Relaxed structures: ZrNbMo2Si4

In ZrNbMo2Si4, every Mo atom was replaced by Ni, Hf or Ta. Each began in the structure of ZrNbMo2Si4, and the atoms and the lattice relaxed within its symmetry.

ZrNbHf2Si4 (Pmmm), held on the lattice of ZrNbMo2Si4, relaxed in PBEsol (VASP):
{"group": "Pmmm", "cell": {"a": 3.439, "b": 4.61, "c": 7.702}, "sites": [["Hf", "1d", 0.5, 0, 0.5], ["Hf", "1e", 0, 0.5, 0], ["Nb", "1g", 0, 0.5, 0.5], ["Si", "2q", 0, 0, 0.2521], ["Si", "2t", 0.5, 0.5, 0.2561], ["Zr", "1b", 0.5, 0, 0]]}
